Relaxed structures: TaMoS2Se2

In TaMoS2Se2, one Se atom in 8 was replaced by As, Te or I. All runs used one cell of 24 atoms, in which the atoms and the lattice relaxed.

As substituting for Se in TaMoS2Se2 (P-6m2), 1 in 8, relaxed in PBE+D3(BJ) (GPAW):
{"group": "P3m1", "cell": {"a": 6.58, "c": 12.167}, "sites": [["As", "1a", 0, 0, 0.3591], ["Mo", "1b", "1/3", "2/3", 0.4988], ["Mo", "3d", 0.3313, 0.1657, 0.4987], ["S", "1b", "1/3", "2/3", 0.1304], ["S", "1b", "1/3", "2/3", 0.8727], ["S", "3d", 0.3313, 0.1656, 0.1306], ["S", "3d", 0.3341, 0.167, 0.8719], ["Se", "1a", 0, 0, 0.636], ["Se", "3d", 0.0008, 0.5004, 0.6359], ["Se", "3d", 0.5, 0, 0.3624], ["Ta", "1a", 0, 0, 0.9997], ["Ta", "3d", 0.5004, 0.0007, 0.0016]]}

Te substituting for Se in TaMoS2Se2 (P-6m2), 1 in 8, relaxed in PBE+D3(BJ) (GPAW):
{"group": "P3m1", "cell": {"a": 6.6, "c": 12.364}, "sites": [["Mo", "1b", "1/3", "2/3", 0.5028], ["Mo", "3d", 0.337, 0.1685, 0.5034], ["S", "1b", "1/3", "2/3", 0.1267], ["S", "1b", "1/3", "2/3", 0.871], ["S", "3d", 0.334, 0.167, 0.125], ["S", "3d", 0.3341, 0.167, 0.8718], ["Se", "1a", 0, 0, 0.6352], ["Se", "3d", 0.0001, 0.5, 0.3681], ["Se", "3d", 0.0011, 0.5006, 0.638], ["Ta", "1a", 0, 0, 0.9981], ["Ta", "3d", 0.0025, 0.5013, 0.9986], ["Te", "1a", 0, 0, 0.3509]]}

I substituting for Se in TaMoS2Se2 (P-6m2), 1 in 8, relaxed in PBE+D3(BJ) (GPAW) (doubtful):
{"group": "P3m1", "cell": {"a": 6.597, "c": 12.303}, "sites": [["I", "1a", 0, 0, 0.3457], ["Mo", "1b", "1/3", "2/3", 0.5035], ["Mo", "3d", 0.3375, 0.1687, 0.5026], ["S", "1b", "1/3", "2/3", 0.1291], ["S", "1b", "1/3", "2/3", 0.8691], ["S", "3d", 0.3348, 0.1674, 0.8726], ["S", "3d", 0.3356, 0.1678, 0.1253], ["Se", "1a", 0, 0, 0.6363], ["Se", "3d", 0.0008, 0.5004, 0.367], ["Se", "3d", 0.5007, 0.0014, 0.6396], ["Ta", "1a", 0, 0, 0.9986], ["Ta", "3d", 0.0071, 0.5035, 0.9988]]}
